Relaxed structures: Cs2LaTa2O8

In Cs2LaTa2O8, every La atom was replaced by Sc, Y or Lu. Each began in the structure of Cs2LaTa2O8, and the atoms and the lattice relaxed within its symmetry.

Cs2ScTa2O8 (P4/mmm), held on the lattice of Cs2LaTa2O8, relaxed in PBE (VASP):
{"group": "P4/mmm", "cell": {"a": 3.916, "c": 15.404}, "sites": [["Cs", "2g", 0, 0, 0.3721], ["O", "1c", 0.5, 0.5, 0], ["O", "1d", 0.5, 0.5, 0.5], ["O", "2h", 0.5, 0.5, 0.2555], ["O", "4i", 0, 0.5, 0.1078], ["Sc", "1a", 0, 0, 0], ["Ta", "2h", 0.5, 0.5, 0.1375]]}
